Relaxed structures: CuTe

In CuTe, every Te atom was replaced by S or Se. Each began in the structure of CuTe, and the atoms and the lattice relaxed within its symmetry.

CuS (Pmmn), relaxed in r2SCAN+D3(BJ) (our DFT code):
{"group": "Pmmn", "origin": 2, "cell": {"a": 3.742, "b": 3.746, "c": 4.809}, "sites": [["Cu", "2a", 0.25, 0.25, 0], ["S", "2b", 0.25, 0.75, 0.7292]]}

CuS (started in Pmmn), relaxed in rVV10 (our DFT code):
{"group": "P4/nmm", "origin": 2, "cell": {"a": 3.814, "c": 4.905}, "sites": [["Cu", "2a", 0.25, 0.75, 0], ["S", "2c", 0.25, 0.25, 0.2718]]}

CuS (Pmmn), relaxed in HSE06+D3(BJ) (our DFT code):
{"group": "Pmmn", "origin": 2, "cell": {"a": 3.638, "b": 3.643, "c": 4.724}, "sites": [["Cu", "2a", 0.25, 0.25, 0.0003], ["S", "2b", 0.25, 0.75, 0.7087]]}

CuS (Pmmn), relaxed in LDA (SIESTA):
{"group": "Pmmn", "origin": 2, "cell": {"a": 3.638, "b": 3.639, "c": 4.611}, "sites": [["Cu", "2a", 0.25, 0.25, 0.0002], ["S", "2b", 0.25, 0.75, 0.6997]]}

CuSe (Pmmn), relaxed in r2SCAN+D3(BJ) (our DFT code):
{"group": "Pmmn", "origin": 2, "cell": {"a": 2.859, "b": 3.907, "c": 6.431}, "sites": [["Cu", "2a", 0.25, 0.25, 0.9369], ["Se", "2b", 0.25, 0.75, 0.7217]]}

CuSe (Pmmn), relaxed in rVV10 (our DFT code):
{"group": "Pmmn", "origin": 2, "cell": {"a": 2.922, "b": 3.952, "c": 6.615}, "sites": [["Cu", "2a", 0.25, 0.25, 0.9324], ["Se", "2b", 0.25, 0.75, 0.7179]]}

CuSe (Pmmn), relaxed in HSE06+D3(BJ) (our DFT code):
{"group": "Pmmn", "origin": 2, "cell": {"a": 2.748, "b": 3.967, "c": 6.118}, "sites": [["Cu", "2a", 0.25, 0.25, 0.927], ["Se", "2b", 0.25, 0.75, 0.7069]]}

CuSe (Pmmn), relaxed in LDA (SIESTA):
{"group": "Pmmn", "origin": 2, "cell": {"a": 2.764, "b": 3.865, "c": 6.432}, "sites": [["Cu", "2a", 0.25, 0.25, 0.9333], ["Se", "2b", 0.25, 0.75, 0.7091]]}

CuSe (Pmmn), held on the lattice of CuTe, relaxed in rVV10 (our DFT code):
{"group": "Pmmn", "origin": 2, "cell": {"a": 3.283, "b": 4.042, "c": 7.134}, "sites": [["Cu", "2a", 0.25, 0.25, 0.9642], ["Se", "2b", 0.25, 0.75, 0.7618]]}

CuSe (Pmmn), held on the lattice of CuTe, relaxed in HSE06+D3(BJ) (our DFT code):
{"group": "Pmmn", "origin": 2, "cell": {"a": 3.054, "b": 4.032, "c": 6.622}, "sites": [["Cu", "2a", 0.25, 0.25, 0.9482], ["Se", "2b", 0.25, 0.75, 0.7421]]}
